KYBiTaO6 (P4mm)

This crystal was derived from KLaAlTaO6 (P4mm) by replacing Al by Bi, then replacing La by Y.

PBE: plane-wave DFT (VASP), gave the structure
HSE06@PBE: hybrid DFT (GPAW), at the PBE geometry
PET-OMat-S: machine-learned potential, relaxed for itself

Computing times, on virtual CPUs of a shared server
Method | k-points | One run
PBE (VASP) | 7×7×3 | not given
LAK (VASP) | 7×7×3 | not given
HSE06@PBE (GPAW) | 4×4×2 | 3.2 min on 6 CPUs
PET-OMat-S | n/a | under 1 s on 1 CPU
One run is the wall time to compute the 10-atom cell from scratch, at fixed geometry with those k-points, plus any analysis of its bands, orbitals and charges, which differs between methods.

A machine-learned potential finds that this structure, once disturbed, distorts and gains at least 70 meV per atom. The HSE06@PBE k-mesh misses a band edge, which was reached by a step of 0.14 eV along the PBE bands. Spin-orbit coupling is left out of the properties listed below, though the crystal holds Bi. In PBE, the valence edge lies off the points of symmetry and was only roughly located, which at times puts the hole mass 10% or more off. A review of the runs doubts the volume per atom from PET-OMat-S, as this method may have relaxed the cell to another structure than the given one.

data_KYBiTaO6
_symmetry_space_group_name_H-M 'P4mm'
_symmetry_Int_Tables_number 99
_cell_length_a 4.018
_cell_length_b 4.018
_cell_length_c 10.781
_cell_angle_alpha 90
_cell_angle_beta 90
_cell_angle_gamma 90
loop_
_atom_site_label
_atom_site_fract_x
_atom_site_fract_y
_atom_site_fract_z
O1 0 0.5 0.9424
O2 0 0 0.1367
O3 0 0.5 0.6325
O4 0 0 0.7751
Bi1 0 0 0.5532
K1 0.5 0.5 0.1636
Y1 0.5 0.5 0.7596
Ta1 0 0 0.9618

At 0 K, PET-OMat-S finds it unstable, with imaginary vibration at the zone centre (down to 111i cm⁻¹).

Property | Method and value
Band gap (eV) | PBE gives 1.78, HSE06@PBE gives 3.12
Formation energy (eV/atom) | PBE gives −2.375
Volume per atom (Å³) | PBE gives 17.41, PET-OMat-S gives 17.87
Harmonic-mean electron mass (m_e) | PBE gives 0.468
Harmonic-mean hole mass (m_e) | PBE gives 1.57

In PBE the gap is indirect; the valence edge is mainly O p; the conduction edge is mainly Ta d.